Computed properties of InGa4P3Sb2 (Imm2)

This crystal was derived from InGa4As3Sb2 (Imm2; itself made from GaAs by substitution) by replacing As by P.

Method
r2SCAN: meta-GGA DFT (VASP), gave the structure
HSE06: hybrid DFT (VASP), at the r2SCAN geometry
PBEsol: plane-wave DFT (VASP), relaxed for itself
MACE-MPA-0: machine-learned potential, relaxed for itself

Computing times, on virtual CPUs of a shared Intel Xeon server
Method | k-points | One run
r2SCAN (VASP) | 6×6×6 | 3.5 min on 6 CPUs
PBEsol (VASP) | 6×6×6 | 1.8 min on 4 CPUs
HSE06 (VASP) | 3×3×3 | 8.1 min on 8 CPUs
MACE-MPA-0 | n/a | under 1 s on 1 CPU
One run is the wall time to compute the 10-atom cell from scratch, at fixed geometry with those k-points, plus any analysis of its bands, orbitals and charges, which differs between methods.

Spin-orbit coupling is left out of the properties listed below, though the crystal holds Sb. The formation energy's elemental references include orthorhombic P.

Structure
The crystal is orthorhombic (Imm2). Its primitive cell in POSCAR format:
InGa4P3Sb2
1.0
0 -4.0892 0
-4.1141 0 0
2.057 -2.0446 -14.59
Ga P In Sb
4 3 1 2
Direct
0.9871 0.0129 0.0258
0.3986 0.6014 0.2029
0.8101 0.1899 0.3797
0.2004 0.7996 0.5992
0.8543 0.6457 0.2915
0.6562 0.8438 0.6876
0.4425 0.0575 0.115
0.6044 0.3956 0.7912
0.2551 0.2449 0.4898
0.0413 0.4587 0.9173

In has 2 P at 2.55 and 2 Sb at 2.75 Å.

Properties
Property | Method and value
Band gap (eV) | r2SCAN gives 0.33, HSE06 gives 0.76, PBEsol gives 0.00
Formation energy (eV/atom) | r2SCAN gives −0.301, PBEsol gives −0.185, MACE-MPA-0 gives −0.244
Volume per atom (Å³) | r2SCAN gives 24.54, PBEsol gives 24.30, MACE-MPA-0 gives 25.25
Bulk modulus (GPa) | MACE-MPA-0 gives 61
Harmonic-mean electron mass (m_e) | r2SCAN gives 0.072

In r2SCAN the valence edge is mainly Sb p and P p; the conduction edge is mainly Ga s and P s.

Stability
At 0 K, MACE-MPA-0 finds no imaginary vibration in a supercell of 40 atoms.